Relaxed structures: Ba3NiGe2O8

In Ba3NiGe2O8, one O atom in 16 (5-fold site) was replaced by N or F. All runs used one cell of 28 atoms, in which the atoms and the lattice relaxed.

Ba3NiGe2O8 (P-3m1), spin-polarized, relaxed in PBEsol:
{"group": "P-3m1", "cell": {"a": 5.654, "c": 7.331}, "sites": [["Ba", "1a", 0, 0, 0], ["Ba", "2d", "1/3", "2/3", 0.3448], ["Ge", "2d", "1/3", "2/3", 0.7748], ["Ni", "1b", 0, 0, 0.5], ["O", "2d", "1/3", "2/3", 0.0098], ["O", "6i", 0.1655, 0.3309, 0.6807]]}

N substituting for O (5-fold site) in Ba3NiGe2O8 (P-3m1), 1 in 16, spin-polarized, relaxed in PBEsol:
28
Lattice="5.6651 0.01 -0.015 -2.8238 4.9111 0.015 -0.0386 0.0223 14.6461" pbc="T T T"
Ba 5.547 0.078 -0.01
O 0.228 3.149 0.055
Ge 2.876 1.62 1.657
O 1.409 0.819 2.288
O 2.837 3.291 2.288
O 4.266 0.818 2.435
Ba 0.021 3.269 2.516
Ni -2.735 4.86 3.724
Ba 2.785 1.673 4.812
O -0.071 1.682 4.927
O 1.349 4.142 4.927
N -1.55 4.176 5.008
Ge -0.055 3.313 5.67
Ba 5.454 0.132 7.327
O 2.997 1.55 7.268
O 0.179 3.177 7.38
Ge 2.778 1.677 8.976
O 1.335 0.857 9.621
O 2.767 3.336 9.621
O 4.175 0.87 9.748
Ba -0.068 3.32 9.839
Ni 5.601 0.047 10.973
Ba 2.775 1.679 12.135
O -0.054 1.666 12.265
O 1.371 4.134 12.265
O -1.476 4.133 12.394
Ge -0.025 3.295 12.995
O 3.028 1.533 14.59

N substituting for O (5-fold site) in Ba3NiGe2O8 (P-3m1), 1 in 16, spin-polarized, relaxed in r2SCAN:
28
Lattice="5.7113 0.0101 -0.0114 -2.8469 4.9512 0.0114 -0.0294 0.017 14.7483" pbc="T T T"
Ba 5.607 0.07 -0.006
O 0.177 3.205 0.02
Ge 2.885 1.642 1.681
O 1.438 0.841 2.329
O 2.855 3.295 2.329
O 4.278 0.838 2.439
Ba 0.01 3.302 2.507
Ni -2.806 4.927 3.735
Ba 2.82 1.679 4.855
O -0.055 1.697 4.97
O 1.367 4.161 4.97
N -1.523 4.187 5.051
Ge -0.018 3.318 5.698
O 3.022 1.563 7.346
Ba 5.52 0.12 7.394
O 0.207 3.188 7.4
Ge 2.814 1.683 9.05
O 1.378 0.869 9.697
O 2.801 3.334 9.697
O 4.203 0.881 9.822
Ba -0.057 3.34 9.885
Ni 5.654 0.043 11.053
Ba 2.808 1.686 12.235
O -0.041 1.692 12.348
O 1.378 4.15 12.348
O -1.458 4.149 12.444
Ge -0.02 3.319 13.064
O 3.017 1.566 14.721

N substituting for O (5-fold site) in Ba3NiGe2O8 (P-3m1), 1 in 16, spin-polarized, relaxed in HSE06:
28
Lattice="5.7281 0.0116 -0.0064 -2.8541 4.9665 0.0064 -0.0166 0.0096 14.7083" pbc="T T T"
Ba 5.599 0.086 -0.005
O 0.196 3.206 0.019
Ge 2.892 1.649 1.672
O 1.455 0.845 2.326
O 2.87 3.295 2.326
O 4.283 0.846 2.424
Ba 0.005 3.316 2.491
Ni -2.835 4.955 3.709
Ba 2.835 1.682 4.841
O -0.059 1.711 4.941
O 1.362 4.174 4.941
N -1.529 4.201 5.118
Ge 0.003 3.317 5.688
O 3.073 1.545 7.323
Ba 5.519 0.133 7.389
O 0.273 3.161 7.378
Ge 2.832 1.684 9.02
O 1.396 0.87 9.659
O 2.819 3.334 9.659
O 4.21 0.888 9.81
Ba -0.049 3.347 9.845
Ni 5.675 0.042 11.027
Ba 2.823 1.689 12.207
O -0.032 1.702 12.309
O 1.384 4.155 12.309
O -1.448 4.155 12.418
Ge -0.009 3.324 13.027
O 3.053 1.556 14.677

F substituting for O (5-fold site) in Ba3NiGe2O8 (P-3m1), 1 in 16, spin-polarized, relaxed in PBEsol:
28
Lattice="5.7633 -0.0802 0.0888 -2.9511 4.9511 -0.0888 0.226 -0.1305 14.6183" pbc="T T T"
O -0.331 3.438 0.055
Ge 2.883 1.583 1.628
O 4.364 0.728 2.125
Ba 0.084 3.199 2.438
O 1.576 0.715 2.498
O 2.981 3.148 2.498
Ni 5.783 -0.091 3.655
Ba 3.071 1.474 4.786
F -1.135 3.902 4.862
O 0.134 1.488 5.064
O 1.59 4.011 5.064
Ge 0.334 3.055 5.814
O 2.35 1.891 7.208
O -0.318 3.431 7.345
Ba -2.691 4.801 7.336
Ge 2.854 1.6 8.88
O 4.331 0.747 9.296
O 1.528 0.728 9.697
O 2.946 3.184 9.697
Ba 0.099 3.19 9.81
Ni -2.695 4.803 10.969
Ba 3.093 1.462 12.109
O -1.161 3.917 12.138
O 0.23 1.458 12.366
O 1.664 3.943 12.366
Ge 0.211 3.125 12.982
Ba -2.509 4.696 14.514
O 2.668 1.707 14.587

F substituting for O (5-fold site) in Ba3NiGe2O8 (P-3m1), 1 in 16, spin-polarized, relaxed in r2SCAN:
28
Lattice="5.8231 -0.0953 0.1226 -2.9941 4.9953 -0.1226 0.3115 -0.1798 14.7587" pbc="T T T"
O -0.399 3.497 -0.023
Ge 2.857 1.617 1.644
O 4.334 0.765 2.068
Ba 0.058 3.233 2.38
O 1.572 0.74 2.513
O 2.974 3.168 2.513
Ni 0.077 -0.044 3.664
Ba 3.131 1.459 4.835
F -1.075 3.887 4.909
O 0.199 1.48 5.146
O 1.647 3.988 5.146
Ge 0.359 3.059 5.841
O 2.556 1.791 7.337
O -0.221 3.394 7.397
Ba -2.653 4.798 7.389
Ge 2.991 1.54 9.014
O 4.456 0.694 9.478
O 1.651 0.686 9.812
O 3.06 3.127 9.812
Ba 0.183 3.161 9.881
Ni -2.662 4.803 11.04
O -1.129 3.919 12.213
Ba 3.167 1.438 12.271
O 0.264 1.471 12.445
O 1.687 3.936 12.445
Ge 0.238 3.129 13.059
Ba -2.513 4.718 14.638
O 2.675 1.722 14.768
